Relaxed structures: Y2AgGa9

One point defect at a time was put into Y2AgGa9: Ga vacancy (site 2 of 4); Ga vacancy (site 3 of 4); Y vacancy. The perfect cell has 24 atoms. Its lattice was held, and the atoms relaxed.

Y2AgGa9 (P4/mmm), relaxed in r2SCAN:
{"group": "P4/mmm", "cell": {"a": 4.211, "c": 12.619}, "sites": [["Ag", "1a", 0, 0, 0], ["Ga", "1c", 0.5, 0.5, 0], ["Ga", "2e", 0, 0.5, 0.5], ["Ga", "2h", 0.5, 0.5, 0.351], ["Ga", "4i", 0, 0.5, 0.1493], ["Y", "2g", 0, 0, 0.3244]]}

A neutral Ga vacancy (site 2 of 4) in Y2AgGa9 (P4/mmm), 24-atom cell, relaxed in r2SCAN:
23
Lattice="-4.2111 4.2111 0 4.2111 4.2111 0 0 -4.2111 -12.6192" pbc="T T T"
Ag 0.013 4.252 -12.038
Ga 1.917 -0.589 -10.671
Ga 0.583 1.927 -10.685
Ga -0.617 -1.911 -10.624
Ga -1.916 0.628 -10.635
Y -0.002 4.16 -8.661
Y 0.008 0.02 -8.444
Ga -2.211 2.079 -8.013
Ga 2.185 2.086 -8.048
Ga -0.024 2.194 -6.35
Ga -2.031 4.224 -6.341
Ga 2.019 4.163 -6.346
Ga -2.223 2.087 -4.656
Ga 2.212 2.085 -4.626
Y -0.008 0.046 -4.223
Y -0.002 4.135 -4.026
Ga 0.054 1.928 -1.859
Ga -2.267 4.139 -1.902
Ga 2.263 4.243 -1.896
Ga -0.061 6.453 -1.942
Ag 0.004 4.215 -0.279
Ga -2.107 2.102 -0.151
Ga 2.133 2.098 -0.149

A neutral Ga vacancy (site 2 of 4) in Y2AgGa9 (P4/mmm), 24-atom cell, relaxed in PBEsol:
23
Lattice="-4.1896 4.1896 0 4.1896 4.1896 0 0 -4.1896 -12.424" pbc="T T T"
Ag 0.002 4.219 -11.981
Ga -0.456 -1.948 -10.462
Ga 1.948 -0.468 -10.494
Ga -1.954 0.47 -10.481
Ga 0.451 1.952 -10.515
Y -0.006 4.14 -8.489
Y -0.001 0.026 -8.294
Ga 2.163 2.082 -7.98
Ga -2.195 2.078 -7.923
Ga -0.019 2.17 -6.233
Ga 2.015 4.144 -6.232
Ga -2.029 4.219 -6.23
Ga -2.18 2.079 -4.481
Ga 2.165 2.077 -4.436
Y -0.008 0.025 -4.174
Y -0.004 4.133 -3.988
Ga 0.073 1.95 -1.883
Ga -2.232 4.097 -1.909
Ga 2.228 4.246 -1.906
Ga -0.07 6.401 -1.944
Ag 0.002 4.199 -0.273
Ga -2.088 2.091 -0.097
Ga 2.116 2.09 -0.11

A neutral Ga vacancy (site 3 of 4) in Y2AgGa9 (P4/mmm), 24-atom cell, relaxed in r2SCAN:
{"group": "I4mm", "cell": {"a": 5.955, "c": 25.238}, "sites": [["Ag", "4b", 0, 0.5, 0.0006], ["Ga", "2a", 0, 0, 0.1881], ["Ga", "2a", 0, 0, 0.3134], ["Ga", "2a", 0, 0, 0.5007], ["Ga", "2a", 0, 0, 0.6641], ["Ga", "2a", 0, 0, 0.9986], ["Ga", "8c", 0.2271, 0.2271, 0.7508], ["Ga", "8c", 0.2408, 0.2408, 0.0752], ["Ga", "8c", 0.2489, 0.2489, 0.9256], ["Y", "4b", 0, 0.5, 0.1621], ["Y", "4b", 0, 0.5, 0.3383]]}

A neutral Ga vacancy (site 3 of 4) in Y2AgGa9 (P4/mmm), 24-atom cell, relaxed in PBEsol:
{"group": "I4mm", "cell": {"a": 5.925, "c": 24.848}, "sites": [["Ag", "4b", 0, 0.5, 0.0008], ["Ga", "2a", 0, 0, 0.1833], ["Ga", "2a", 0, 0, 0.3177], ["Ga", "2a", 0, 0, 0.5003], ["Ga", "2a", 0, 0, 0.6641], ["Ga", "2a", 0, 0, 0.9992], ["Ga", "8c", 0.2307, 0.2307, 0.7508], ["Ga", "8c", 0.2427, 0.2427, 0.0762], ["Ga", "8c", 0.2484, 0.2484, 0.9246], ["Y", "4b", 0, 0.5, 0.1629], ["Y", "4b", 0, 0.5, 0.3374]]}

A neutral Y vacancy in Y2AgGa9 (P4/mmm), 24-atom cell, relaxed in r2SCAN:
{"group": "I4mm", "cell": {"a": 5.955, "c": 25.238}, "sites": [["Ag", "2a", 0, 0, 0.0181], ["Ag", "2a", 0, 0, 0.4769], ["Ga", "4b", 0, 0.5, 0.18], ["Ga", "4b", 0, 0.5, 0.3322], ["Ga", "4b", 0, 0.5, 0.4975], ["Ga", "8c", 0.2233, 0.2233, 0.918], ["Ga", "8c", 0.2281, 0.2281, 0.5724], ["Ga", "8c", 0.2412, 0.2412, 0.7557], ["Y", "2a", 0, 0, 0.1597], ["Y", "2a", 0, 0, 0.3396], ["Y", "2a", 0, 0, 0.6649]]}

A neutral Y vacancy in Y2AgGa9 (P4/mmm), 24-atom cell, relaxed in PBEsol:
{"group": "I4mm", "cell": {"a": 5.925, "c": 24.848}, "sites": [["Ag", "2a", 0, 0, 0.0154], ["Ag", "2a", 0, 0, 0.4801], ["Ga", "4b", 0, 0.5, 0.1758], ["Ga", "4b", 0, 0.5, 0.3328], ["Ga", "4b", 0, 0.5, 0.4974], ["Ga", "8c", 0.2256, 0.2256, 0.9179], ["Ga", "8c", 0.2314, 0.2314, 0.5742], ["Ga", "8c", 0.2426, 0.2426, 0.7553], ["Y", "2a", 0, 0, 0.1605], ["Y", "2a", 0, 0, 0.3396], ["Y", "2a", 0, 0, 0.6658]]}
